Crystal record: PtCo2NiGe4 (Pm)

This crystal was derived from PtNi3Ge4 (Pm; itself made from NiGe by substitution) by replacing 66.7% of the Ni by Co in an ordered pattern.

How was it computed?
The geometry is from r2SCAN (VASP, 500 eV cutoff) under symmetry constraints. Single-point runs followed with LAK (VASP). Values from PBEsol (VASP) and the machine-learned potential PET-OMat-S follow a separate relaxation.

Computing times, on virtual CPUs of a shared Intel Xeon server
Method | k-points | One run
r2SCAN (VASP) | 7×10×6 | not given
r2SCAN (GPAW) | 7×10×6 | 5 min on 8 CPUs
PBEsol (VASP) | 7×10×6 | not given
LAK (VASP) | 7×10×6 | not given
PET-OMat-S | n/a | under 1 s on 1 CPU
One run is the wall time to compute the 8-atom cell from scratch, at fixed geometry with those k-points, plus any analysis of its bands, orbitals and charges, which differs between methods.

The properties listed below are for a state with no moment on Co or Ni. The density of states is a broadened average over interpolated bands, and can be 20% or more from the value at the Fermi level itself.

What does the calculation predict?
Formation energy (eV/atom): r2SCAN gives −0.248, PBEsol gives −0.373, PET-OMat-S gives −0.295
Volume per atom (Å³): r2SCAN gives 13.86, PBEsol gives 13.68, PET-OMat-S gives 14.28
Bulk modulus (GPa): PET-OMat-S gives 145
Density of states within 0.4 eV of E_F (states/eV per atom): r2SCAN gives 0.34, PBEsol gives 0.41, LAK gives 0.30

It has no band gap in r2SCAN.

What is known of its stability?
At 0 K, PET-OMat-S finds no imaginary vibration in a supercell of 32 atoms.

Where are the atoms?
The crystal is monoclinic (Pm). Its primitive cell in POSCAR format:
PtCo2NiGe4
1.0
0 -0.0159 5.2949
-3.4757 0 0
0 -6.0266 0.0007
Ni Co Ge Pt
1 2 4 1
Direct
0.5099 0 0.6999
0.498 0.5 0.2997
0.0016 0 0.7991
0.6746 0 0.0755
0.3089 0.5 0.9046
0.2036 0 0.4329
0.8063 0.5 0.5903
0.9971 0.5 0.1981